Relaxed structures: RuPdGeSi

In RuPdGeSi, every Pd atom was replaced by Ir or Pt. Each began in the structure of RuPdGeSi, and the atoms and the lattice relaxed within its symmetry.

RuPdGeSi (P21), relaxed in BLYP (SIESTA) (doubtful: this method may have relaxed the cell to another structure than the given one):
{"group": "P2_1", "cell": {"a": 5.057, "b": 5.159, "c": 5.058, "beta": 91.07}, "sites": [["Ge", "2a", 0.1429, 0.6843, 0.5846], ["Pd", "2a", 0.4172, 0.0926, 0.6566], ["Ru", "2a", 0.1183, 0.8984, 0.1375], ["Si", "2a", 0.311, 0.3247, 0.0638]]}

RuIrGeSi (P21), relaxed in PBEsol (VASP):
{"group": "P2_1", "cell": {"a": 4.759, "b": 4.808, "c": 4.868, "beta": 91.14}, "sites": [["Ge", "2a", 0.4029, 0.3347, 0.8398], ["Ir", "2a", 0.3708, 0.8718, 0.6179], ["Ru", "2a", 0.123, 0.6285, 0.13], ["Si", "2a", 0.0844, 0.165, 0.3283]]}

RuIrGeSi (P21), relaxed in BLYP (SIESTA):
{"group": "P2_1", "cell": {"a": 5.009, "b": 5.047, "c": 5.073, "beta": 91.59}, "sites": [["Ge", "2a", 0.4122, 0.3261, 0.835], ["Ir", "2a", 0.343, 0.8969, 0.5917], ["Ru", "2a", 0.1388, 0.6046, 0.1129], ["Si", "2a", 0.0705, 0.1725, 0.319]]}

RuPtGeSi (P21), relaxed in r2SCAN (VASP):
{"group": "P2_1", "cell": {"a": 4.829, "b": 4.798, "c": 4.849, "beta": 91.03}, "sites": [["Ge", "2a", 0.3927, 0.6629, 0.1539], ["Pt", "2a", 0.4163, 0.1623, 0.3464], ["Ru", "2a", 0.1034, 0.3391, 0.8341], ["Si", "2a", 0.0717, 0.8357, 0.6581]]}

RuPtGeSi (P21), relaxed in PBEsol (VASP):
{"group": "P2_1", "cell": {"a": 4.807, "b": 4.782, "c": 4.836, "beta": 90.93}, "sites": [["Ge", "2a", 0.393, 0.662, 0.1526], ["Pt", "2a", 0.4132, 0.16, 0.3491], ["Ru", "2a", 0.104, 0.3404, 0.8348], ["Si", "2a", 0.0742, 0.8376, 0.6586]]}

RuPtGeSi (P21), relaxed in BLYP (SIESTA):
{"group": "P2_1", "cell": {"a": 5.014, "b": 4.936, "c": 5.02, "beta": 91.26}, "sites": [["Ge", "2a", 0.3911, 0.6709, 0.1572], ["Pt", "2a", 0.4333, 0.1747, 0.3405], ["Ru", "2a", 0.1029, 0.3313, 0.8285], ["Si", "2a", 0.057, 0.8232, 0.6602]]}
